Relaxed structures: Ca2Hg2CTe

In Ca2Hg2CTe, every Ca atom was replaced by Mg or Sr. Each began in the structure of Ca2Hg2CTe, and the atoms and the lattice relaxed within its symmetry.

Sr2Hg2CTe (P-6), held on the lattice of Ca2Hg2CTe, relaxed in PBE (VASP):
{"group": "P-6", "cell": {"a": 7.759, "c": 8.484}, "sites": [["C", "1d", "1/3", "2/3", 0.5], ["C", "2g", 0, 0, 0.3288], ["Hg", "3j", 0.222, 0.0073, 0], ["Hg", "3k", 0.0256, 0.2654, 0.5], ["Sr", "6l", 0.0191, 0.6345, 0.2598], ["Te", "1c", "1/3", "2/3", 0], ["Te", "1e", "2/3", "1/3", 0], ["Te", "1f", "2/3", "1/3", 0.5]]}
